Relaxed structures: CaPdSi

In CaPdSi, every Si atom was replaced by Ga, Ge or Sn. Each began in the structure of CaPdSi, and the atoms and the lattice relaxed within its symmetry.

CaPdSi (P21/c), relaxed in PBEsol:
{"group": "P2_1/c", "cell": {"a": 5.818, "b": 5.668, "c": 7.706, "beta": 115.97}, "sites": [["Ca", "4e", 0.2043, 0.6266, 0.8841], ["Pd", "4e", 0.3885, 0.1108, 0.8097], ["Si", "4e", 0.2143, 0.1189, 0.0432]]}

CaPdSi (P21/c), relaxed in HSE06:
{"group": "P2_1/c", "cell": {"a": 5.899, "b": 5.759, "c": 7.751, "beta": 116.56}, "sites": [["Ca", "4e", 0.2032, 0.6276, 0.8853], ["Pd", "4e", 0.3865, 0.1119, 0.8123], ["Si", "4e", 0.2181, 0.1167, 0.0468]]}

CaPdSi (P21/c), relaxed in HSE12s:
{"group": "P2_1/c", "cell": {"a": 5.886, "b": 5.766, "c": 7.754, "beta": 116.61}, "sites": [["Ca", "4e", 0.2037, 0.6281, 0.8856], ["Pd", "4e", 0.3863, 0.1128, 0.8127], ["Si", "4e", 0.217, 0.1165, 0.0467]]}

CaPdGa (P21/c), relaxed in HSE06:
{"group": "P2_1/c", "cell": {"a": 5.917, "b": 5.855, "c": 7.984, "beta": 113.72}, "sites": [["Ca", "4e", 0.2125, 0.6368, 0.8818], ["Ga", "4e", 0.2155, 0.1315, 0.0398], ["Pd", "4e", 0.3923, 0.1056, 0.8044]]}

CaPdGa (P21/c), relaxed in HSE12s:
{"group": "P2_1/c", "cell": {"a": 5.906, "b": 5.885, "c": 8.001, "beta": 113.81}, "sites": [["Ca", "4e", 0.2127, 0.6379, 0.8816], ["Ga", "4e", 0.2166, 0.1315, 0.0406], ["Pd", "4e", 0.3916, 0.1066, 0.805]]}

CaPdGe (P21/c), relaxed in PBEsol:
{"group": "P2_1/c", "cell": {"a": 5.949, "b": 5.71, "c": 7.855, "beta": 115.91}, "sites": [["Ca", "4e", 0.2064, 0.6318, 0.8809], ["Ge", "4e", 0.2124, 0.1304, 0.0395], ["Pd", "4e", 0.394, 0.1048, 0.8099]]}

CaPdGe (P21/c), relaxed in HSE06:
{"group": "P2_1/c", "cell": {"a": 6.041, "b": 5.82, "c": 7.912, "beta": 116.65}, "sites": [["Ca", "4e", 0.2051, 0.6322, 0.8829], ["Ge", "4e", 0.2169, 0.126, 0.0441], ["Pd", "4e", 0.3902, 0.1063, 0.8124]]}

CaPdGe (P21/c), relaxed in HSE12s:
{"group": "P2_1/c", "cell": {"a": 6.028, "b": 5.828, "c": 7.918, "beta": 116.69}, "sites": [["Ca", "4e", 0.2055, 0.6329, 0.883], ["Ge", "4e", 0.2163, 0.126, 0.0442], ["Pd", "4e", 0.39, 0.1073, 0.8128]]}

CaPdSn (P21/c), relaxed in r2SCAN:
{"group": "P2_1/c", "cell": {"a": 6.472, "b": 6.552, "c": 8.145, "beta": 122.05}, "sites": [["Ca", "4e", 0.2193, 0.6442, 0.9163], ["Pd", "4e", 0.3692, 0.084, 0.81], ["Sn", "4e", 0.225, 0.1308, 0.0546]]}

CaPdSn (P21/c), relaxed in HSE06:
{"group": "P2_1/c", "cell": {"a": 6.416, "b": 6.472, "c": 8.115, "beta": 119.84}, "sites": [["Ca", "4e", 0.2219, 0.6463, 0.907], ["Pd", "4e", 0.3794, 0.0832, 0.8081], ["Sn", "4e", 0.2194, 0.1355, 0.0477]]}

CaPdSn (P21/c), relaxed in HSE12s:
{"group": "P2_1/c", "cell": {"a": 6.424, "b": 6.534, "c": 8.1, "beta": 120.44}, "sites": [["Ca", "4e", 0.222, 0.6465, 0.9109], ["Pd", "4e", 0.376, 0.0833, 0.8076], ["Sn", "4e", 0.2213, 0.1334, 0.0498]]}

CaPdGe (P21/c), held on the lattice of CaPdSi, relaxed in PBEsol:
{"group": "P2_1/c", "cell": {"a": 5.818, "b": 5.668, "c": 7.706, "beta": 115.97}, "sites": [["Ca", "4e", 0.2091, 0.6299, 0.8835], ["Ge", "4e", 0.2049, 0.1312, 0.0351], ["Pd", "4e", 0.3942, 0.101, 0.806]]}

CaPdGe (P21/c), held on the lattice of CaPdSi, relaxed in r2SCAN:
{"group": "P2_1/c", "cell": {"a": 5.887, "b": 5.754, "c": 7.761, "beta": 116.57}, "sites": [["Ca", "4e", 0.2082, 0.6308, 0.8845], ["Ge", "4e", 0.2086, 0.1293, 0.0386], ["Pd", "4e", 0.3915, 0.1025, 0.8079]]}

CaPdGe (P21/c), held on the lattice of CaPdSi, relaxed in HSE06:
{"group": "P2_1/c", "cell": {"a": 5.899, "b": 5.758, "c": 7.751, "beta": 116.56}, "sites": [["Ca", "4e", 0.2083, 0.6303, 0.8855], ["Ge", "4e", 0.2087, 0.127, 0.0396], ["Pd", "4e", 0.3906, 0.1025, 0.8084]]}

CaPdGe (P21/c), held on the lattice of CaPdSi, relaxed in HSE12s:
{"group": "P2_1/c", "cell": {"a": 5.886, "b": 5.766, "c": 7.754, "beta": 116.61}, "sites": [["Ca", "4e", 0.2088, 0.6309, 0.8857], ["Ge", "4e", 0.2083, 0.1269, 0.0398], ["Pd", "4e", 0.3903, 0.1033, 0.8087]]}
